Relaxed structures: PtNiAl3

In PtNiAl3, one Ni atom in 6 was replaced by Mn or Ga. All runs used one cell of 30 atoms, in which the atoms and the lattice relaxed.

Mn substituting for Ni in PtNiAl3 (P3m1), 1 in 6, spin-polarized, relaxed in r2SCAN (VASP):
{"group": "P31m", "cell": {"a": 7.169, "c": 10.106}, "sites": [["Al", "1a", 0, 0, 0.3092], ["Al", "1a", 0, 0, 0.8224], ["Al", "2b", "1/3", "2/3", 0.3199], ["Al", "2b", "1/3", "2/3", 0.8221], ["Al", "3c", 0, 0.3371, 0.1745], ["Al", "3c", 0, 0.3411, 0.6768], ["Al", "3c", 0, 0.6556, 0.5024], ["Al", "3c", 0, 0.6673, 0.0104], ["Mn", "1a", 0, 0, 0.5665], ["Ni", "1a", 0, 0, 0.0744], ["Ni", "2b", "1/3", "2/3", 0.0777], ["Ni", "2b", "1/3", "2/3", 0.5782], ["Pt", "3c", 0, 0.3271, 0.4228], ["Pt", "3c", 0, 0.3347, 0.9237]]}

Mn substituting for Ni in PtNiAl3 (P3m1), 1 in 6, spin-polarized, relaxed in PBEsol (VASP):
{"group": "P31m", "cell": {"a": 7.134, "c": 10.095}, "sites": [["Al", "1a", 0, 0, 0.1823], ["Al", "1a", 0, 0, 0.6854], ["Al", "2b", "1/3", "2/3", 0.1814], ["Al", "2b", "1/3", "2/3", 0.681], ["Al", "3c", 0, 0.3322, 0.9902], ["Al", "3c", 0, 0.337, 0.4901], ["Al", "3c", 0, 0.6642, 0.8257], ["Al", "3c", 0, 0.6721, 0.3248], ["Mn", "1a", 0, 0, 0.431], ["Ni", "1a", 0, 0, 0.9253], ["Ni", "2b", "1/3", "2/3", 0.4234], ["Ni", "2b", "1/3", "2/3", 0.9239], ["Pt", "3c", 0, 0.6644, 0.0765], ["Pt", "3c", 0, 0.6667, 0.5782]]}

Ga substituting for Ni in PtNiAl3 (P3m1), 1 in 6, relaxed in r2SCAN (VASP):
{"group": "P31m", "cell": {"a": 7.203, "c": 10.069}, "sites": [["Al", "1a", 0, 0, 0.1691], ["Al", "1a", 0, 0, 0.6931], ["Al", "2b", "1/3", "2/3", 0.1748], ["Al", "2b", "1/3", "2/3", 0.6808], ["Al", "3c", 0, 0.335, 0.8261], ["Al", "3c", 0, 0.3634, 0.3225], ["Al", "3c", 0, 0.6508, 0.5072], ["Al", "3c", 0, 0.666, 0.9885], ["Ga", "1a", 0, 0, 0.4212], ["Ni", "1a", 0, 0, 0.9251], ["Ni", "2b", "1/3", "2/3", 0.4226], ["Ni", "2b", "1/3", "2/3", 0.9209], ["Pt", "3c", 0, 0.3205, 0.5755], ["Pt", "3c", 0, 0.333, 0.078]]}

Ga substituting for Ni in PtNiAl3 (P3m1), 1 in 6, relaxed in PBEsol (VASP):
{"group": "P31m", "cell": {"a": 7.196, "c": 10.067}, "sites": [["Al", "1a", 0, 0, 0.3065], ["Al", "1a", 0, 0, 0.8304], ["Al", "2b", "1/3", "2/3", 0.3189], ["Al", "2b", "1/3", "2/3", 0.8251], ["Al", "3c", 0, 0.3353, 0.1742], ["Al", "3c", 0, 0.363, 0.6778], ["Al", "3c", 0, 0.6511, 0.4928], ["Al", "3c", 0, 0.666, 0.0116], ["Ga", "1a", 0, 0, 0.5785], ["Ni", "1a", 0, 0, 0.0741], ["Ni", "2b", "1/3", "2/3", 0.0784], ["Ni", "2b", "1/3", "2/3", 0.5768], ["Pt", "3c", 0, 0.3205, 0.4249], ["Pt", "3c", 0, 0.333, 0.9228]]}
